Relaxed structures: NbSeTe

Shear strain was applied to NbSeTe between [11-20] and [0001]. The strain is the decrease of the right angle between them, in hundredths of a radian. Only the atoms relaxed in the strained cells.

NbSeTe (P-6m2), +0.75% shear strain between [11-20] and [0001], relaxed in PBE+D3(BJ) (VASP):
{"group": "C2", "cell": {"a": 3.495, "b": 6.054, "c": 13.13, "beta": 90.43}, "sites": [["Nb", "2a", 0, 0.9998, 0], ["Nb", "2b", 0, 0.3335, 0.5], ["Se", "4c", 0.0031, 0.3331, 0.1258], ["Te", "4c", 0.0037, 0.0002, 0.6456]]}

NbSeTe (P-6m2), +1.5% shear strain between [11-20] and [0001], relaxed in PBE+D3(BJ) (VASP):
{"group": "C2", "cell": {"a": 3.495, "b": 6.054, "c": 13.13, "beta": 90.86}, "sites": [["Nb", "2a", 0, 0.9994, 0], ["Nb", "2b", 0, 0.334, 0.5], ["Se", "4c", 0.0063, 0.3327, 0.1258], ["Te", "4c", 0.0074, 0.0006, 0.6456]]}

NbSeTe (P-6m2), +2.25% shear strain between [11-20] and [0001], relaxed in PBE+D3(BJ) (VASP):
{"group": "C2", "cell": {"a": 3.495, "b": 6.054, "c": 13.131, "beta": 91.29}, "sites": [["Nb", "2a", 0, 0.9986, 0], ["Nb", "2b", 0, 0.3348, 0.5], ["Se", "4c", 0.0095, 0.3319, 0.1258], ["Te", "4c", 0.0111, 0.0013, 0.6456]]}
